Relaxed structures from a DFT study of interstitial Ta in TiO2 (I41/amd)

They can include metastable forms and reference structures, such as a clean host or a free molecule. Learned potentials proposed many of the starting structures, and made any amorphous part.

A periodic cell (O48TaTi24, charge +4, net moment 1 μB), relaxed in DD-RSH-CAM:
73
Lattice="0 0 9.58 -7.5551 7.5551 0 -9.4438 -1.8888 4.79" pbc="T T T"
Ti -3.696 2.878 1.196
Ti -7.332 6.797 1.218
O -9.445 6.443 1.496
O -5.586 2.784 1.629
O -7.566 2.746 3.133
O -11.323 6.682 3.116
O -7.579 6.688 3.121
O -3.763 2.857 3.18
Ti -5.719 -0.912 3.625
Ti -9.426 2.727 3.616
Ti -5.621 2.828 3.63
Ti -9.487 6.719 3.621
O -9.458 0.922 4
O -5.666 0.943 4.032
O -1.887 0.97 3.999
O -13.141 4.733 4.02
O -9.431 4.728 3.976
O -5.723 4.716 4.002
O -13.196 2.848 5.544
O -9.454 2.83 5.505
O -9.495 6.624 5.507
O -9.449 -0.887 5.592
O -5.647 -0.939 5.562
O -5.69 2.833 5.559
Ti -9.417 4.726 5.801
Ti -13.173 4.743 5.913
Ti -5.676 0.949 6.001
Ti -1.929 0.936 6.014
Ti -9.412 0.969 6.02
Ti -5.723 4.696 5.958
O -11.313 0.979 6.426
O -7.557 0.96 6.427
O -3.789 0.964 6.422
O -7.637 4.723 6.383
O -15.038 4.781 6.383
O -11.271 4.733 6.479
O -5.553 4.737 7.889
O -1.911 0.887 7.954
O -9.437 0.991 7.956
O -5.676 0.952 7.96
O -13.297 4.7 7.957
Ti -11.559 4.736 8.322
Ti -7.415 4.699 8.337
Ti -7.556 0.933 8.385
Ti -11.325 0.977 8.364
Ti -3.801 0.96 8.367
Ti -15.177 4.723 8.432
O -9.498 4.725 8.393
O -7.581 -0.949 8.829
O -11.391 2.848 8.843
O -3.748 2.832 8.815
O -7.515 2.816 8.893
O -11.442 6.604 8.851
O -7.551 6.616 8.892
O -15.161 4.702 10.344
Ta -9.379 4.731 10.256
O -11.313 0.906 10.363
O -7.578 0.889 10.391
O -3.753 0.977 10.367
O -11.33 4.728 10.432
O -7.483 4.724 10.557
Ti -7.642 -0.995 10.789
Ti -4 -0.773 10.789
Ti -7.326 2.643 10.815
Ti -11.528 2.675 10.781
O -13.256 2.814 11.126
O -9.427 3.017 11.074
O -9.477 -0.979 11.225
O -5.739 -0.925 11.209
O -11.301 2.772 12.678
O -7.575 -0.985 12.769
Ti -9.475 -0.974 13.164
Ti -13.201 2.819 13.187

A periodic cell (O48TaTi24, charge +4, net moment 1 μB), relaxed in HSE06:
73
Lattice="0 0 9.58 -7.5551 7.5551 0 -9.4438 -1.8888 4.79" pbc="T T T"
Ti -3.809 2.815 1.233
Ti -7.446 6.559 1.253
O -5.681 2.818 1.632
O -11.275 6.589 3.132
O -7.561 2.806 3.184
O -3.794 2.824 3.189
O -7.657 6.584 3.206
Ti -9.42 2.834 3.581
Ti -5.681 2.814 3.6
Ti -5.613 -0.944 3.696
Ti -9.434 6.595 3.82
O -5.636 0.927 4.029
O -9.454 0.973 4.002
O -13.189 4.712 4.046
O -5.699 4.697 4.025
O -1.942 0.935 4.092
O -9.453 4.692 4.093
O -9.444 -0.972 5.512
O -5.594 -0.957 5.592
O -13.213 2.809 5.584
O -9.471 2.778 5.618
O -5.68 2.811 5.578
O -9.442 6.593 5.65
Ti -9.484 0.878 6.018
Ti -5.722 0.957 5.977
Ti -1.939 1.043 5.991
Ti -9.429 4.58 5.988
Ti -13.21 4.68 5.99
Ti -5.63 4.7 5.968
O -11.363 0.867 6.428
O -7.581 0.883 6.401
O -3.779 0.998 6.473
O -11.315 4.643 6.489
O -7.568 4.614 6.456
O -15.028 4.729 6.477
O -9.483 0.865 7.965
O -5.746 0.933 7.982
O -5.589 4.647 7.977
O -1.898 0.768 8.104
O -13.276 4.665 8.057
O -9.431 4.865 8.113
Ti -11.379 0.911 8.374
Ti -7.65 0.868 8.388
Ti -4.003 1.091 8.391
Ti -11.541 4.54 8.393
Ti -7.333 4.505 8.365
Ti -15.192 4.67 8.419
O -7.468 6.586 8.618
O -11.35 6.59 8.73
O -7.606 -0.991 8.824
O -11.303 2.769 8.805
O -7.593 2.753 8.777
O -3.753 2.843 8.803
Ta -9.386 6.597 8.92
O -3.886 0.917 10.338
O -11.4 4.712 10.341
O -7.511 4.682 10.301
O -7.588 0.917 10.361
O -11.333 0.953 10.409
O -15.185 4.69 10.391
Ti -7.628 -0.968 10.742
Ti -7.562 2.797 10.801
Ti -11.333 2.852 10.818
O -9.499 6.585 10.798
Ti -11.555 6.599 10.856
O -5.741 -0.984 11.212
O -13.214 2.84 11.198
O -9.441 2.877 11.219
O -9.465 -0.892 11.264
O -7.478 -0.918 12.81
O -11.317 2.83 12.763
Ti -9.215 -0.79 13.175
Ti -13.147 2.856 13.196

A periodic cell (O48TaTi24, charge +5), relaxed in HSE06:
73
Lattice="0 0 9.58 -7.5551 7.5551 0 -9.4438 -1.8888 4.79" pbc="T T T"
Ti -3.79 2.848 1.216
Ti -7.334 6.586 1.255
O -5.664 2.84 1.617
O -11.238 6.614 3.098
O -7.646 6.601 3.097
O -7.548 2.799 3.172
O -3.782 2.844 3.173
Ti -5.667 2.831 3.58
Ti -9.404 2.857 3.564
Ti -5.621 -0.911 3.672
Ti -9.446 6.61 3.806
O -5.613 0.946 4.011
O -9.458 0.987 3.995
O -13.148 4.74 4.018
O -5.702 4.717 4.009
O -1.907 0.949 4.071
O -9.407 4.714 4.067
O -9.378 -0.965 5.518
O -5.603 -0.939 5.573
O -13.202 2.837 5.564
O -9.46 2.798 5.599
O -5.67 2.834 5.563
O -9.451 6.61 5.631
Ti -13.143 4.702 5.947
Ti -9.465 0.902 6.014
Ti -5.713 0.972 5.963
Ti -1.928 1.08 5.97
Ti -9.394 4.59 5.966
Ti -5.612 4.695 5.961
O -11.348 0.873 6.408
O -7.57 0.916 6.393
O -15.044 4.739 6.405
O -3.774 1.021 6.453
O -11.315 4.664 6.467
O -7.555 4.65 6.454
O -9.472 0.906 7.953
O -5.745 0.979 7.965
O -13.295 4.679 8.002
O -5.584 4.678 7.967
O -1.894 0.8 8.071
O -9.439 4.858 8.07
Ti -11.371 0.92 8.351
Ti -7.64 0.897 8.377
Ti -4.007 1.139 8.368
Ti -11.55 4.535 8.384
Ti -7.324 4.526 8.372
Ti -15.156 4.688 8.459
O -11.373 6.616 8.698
O -7.508 6.605 8.694
O -7.61 -0.963 8.809
O -11.313 2.786 8.782
O -7.588 2.787 8.787
O -3.736 2.877 8.788
Ta -9.439 6.604 8.822
O -3.881 0.937 10.313
O -11.393 4.741 10.306
O -7.453 4.727 10.311
O -7.578 0.937 10.359
O -11.319 0.979 10.39
O -15.186 4.713 10.36
Ti -7.635 -0.928 10.738
O -9.443 6.611 10.662
Ti -7.541 2.813 10.798
Ti -11.309 2.876 10.803
Ti -11.558 6.637 10.837
O -5.734 -0.968 11.196
O -13.204 2.872 11.18
O -9.427 2.919 11.198
O -9.46 -0.886 11.258
O -11.3 2.854 12.741
O -7.476 -0.907 12.794
Ti -9.222 -0.763 13.176
Ti -13.134 2.882 13.167

A periodic cell (O48TaTi24, charge +5), relaxed in DD-RSH-CAM:
73
Lattice="0 0 9.58 -7.5551 7.5551 0 -9.4438 -1.8888 4.79" pbc="T T T"
Ti -3.789 2.85 1.221
Ti -7.335 6.588 1.249
O -5.665 2.838 1.627
O -11.23 6.618 3.082
O -7.654 6.598 3.084
O -7.549 2.812 3.163
O -3.782 2.838 3.165
Ti -5.666 2.831 3.581
Ti -9.406 2.858 3.564
Ti -5.624 -0.913 3.668
Ti -9.445 6.61 3.809
O -5.626 0.945 4.02
O -9.441 0.988 4.004
O -13.151 4.74 4.029
O -5.694 4.719 4.02
O -1.905 0.947 4.084
O -9.414 4.716 4.081
O -9.373 -0.961 5.51
O -5.607 -0.938 5.56
O -13.2 2.838 5.557
O -9.458 2.8 5.591
O -5.668 2.834 5.554
O -9.448 6.609 5.623
Ti -13.15 4.703 5.948
Ti -9.461 0.908 6.017
Ti -5.712 0.971 5.96
Ti -1.924 1.077 5.971
Ti -9.402 4.591 5.967
Ti -5.615 4.696 5.96
O -11.346 0.879 6.419
O -7.57 0.92 6.404
O -15.049 4.733 6.415
O -3.771 1.029 6.464
O -7.559 4.639 6.466
O -11.321 4.655 6.478
O -9.469 0.914 7.946
O -5.743 0.974 7.955
O -13.295 4.683 7.994
O -5.586 4.684 7.958
O -1.893 0.797 8.063
O -9.442 4.862 8.061
Ti -11.369 0.918 8.351
Ti -7.637 0.898 8.378
Ti -4.012 1.141 8.367
Ti -11.555 4.531 8.386
Ti -7.319 4.523 8.372
Ti -15.151 4.69 8.455
O -11.372 6.615 8.708
O -7.507 6.606 8.707
O -7.613 -0.963 8.819
O -11.331 2.784 8.792
O -7.57 2.786 8.796
O -3.755 2.877 8.798
Ta -9.438 6.605 8.809
O -3.88 0.938 10.302
O -15.177 4.713 10.348
O -11.399 4.738 10.298
O -7.452 4.729 10.301
O -7.578 0.937 10.351
O -11.32 0.975 10.381
O -9.442 6.611 10.648
Ti -7.626 -0.928 10.735
Ti -7.542 2.814 10.801
Ti -11.314 2.869 10.807
Ti -11.553 6.636 10.827
O -5.726 -0.96 11.206
O -13.204 2.864 11.193
O -9.429 2.907 11.21
O -9.454 -0.877 11.269
O -11.302 2.851 12.735
O -7.478 -0.909 12.784
Ti -9.218 -0.76 13.178
Ti -13.136 2.879 13.168
